Computed properties of SiGeC3 (Cm)

This crystal was built from Si2C3 (Cm; itself made from C by substitution) by replacing 50% of the Si by Ge in an ordered pattern.

How was it computed?
VASP relaxed the cell in r2SCAN, with PBE PAW potentials (C, Si, Ge_d), a 520 eV cutoff, Gaussian smearing of 0.02 eV. That geometry also served for the hybrid HSE06 (VASP).

Computing times, on virtual CPUs of a shared Intel Xeon server
Method | k-points | One run
r2SCAN (VASP) | 9×9×9 | not given
r2SCAN (GPAW) | 9×9×9 | 4.6 min on 8 CPUs
GLLB-SC (GPAW) | 9×9×9 | 5.4 min on 2 CPUs
HSE06 (VASP) | 5×5×5 | not given
RPA@r2SCAN (VASP) | n/a | not given
One run is the wall time to compute the 10-atom cell from scratch, at fixed geometry with those k-points, plus any analysis of its bands, orbitals and charges, which differs between methods. The RPA's time for a cell covers about twenty starts of its program, on the primitive cell and several k-meshes, which count as one run.

The formation energy's elemental references include diamond-cubic C.

What does the calculation predict?
Property | Method and value
Band gap (eV) | r2SCAN gives 0.55, HSE06 gives 1.13
Formation energy (eV/atom) | r2SCAN gives 0.390
Volume per atom (Å³) | r2SCAN gives 10.16
Harmonic-mean electron mass (m_e) | r2SCAN gives 0.363

In r2SCAN the gap is indirect; the valence edge is mainly C p and Ge p. PBEsol in the program GPAW disagrees on the band gap, giving 0.06 eV. The tight-binding model GFN1-xTB disagrees on the harmonic-mean electron mass, giving 0.461 m_e.

What is known of its stability?
At 0 K, the machine-learned potential MACE-MPA-0 finds no imaginary vibration in a supercell of 40 atoms. In r2SCAN it is unstable against its elements. The RPA's numerical error is about 5 meV per atom in a crystal with a clear gap and 15 in one without, or at times three times that, so it doesn't resolve smaller differences. In RPA@r2SCAN (VASP), at the r2SCAN geometry, this crystal's formation energy from the elements is 0.371 eV/atom, and its energy of mixing from Si2C3 and Ge2C3 in the Cm structure is −0.7 meV/atom.

Where are the atoms?
The crystal is monoclinic (Cm). Its primitive cell in JSON:
{"lattice_angstrom": [[0.0, -3.0378, 0.0], [-5.1238, 1.5189, -0.026], [-1.4303, 1.5189, -6.5322]], "species": ["C", "C", "C", "C", "C", "C", "Ge", "Ge", "Si", "Si"], "fractional": [[0.6217, 0.0656, 0.1778], [0.6002, 0.8273, 0.3731], [0.1723, 0.5536, 0.7911], [0.7872, 0.3645, 0.2099], [0.4215, 0.2302, 0.6129], [0.006, 0.2767, 0.7353], [0.0117, 0.0178, 0.0057], [0.2062, 0.8638, 0.5487], [0.7696, 0.5922, 0.9469], [0.4035, 0.4584, 0.3485]]}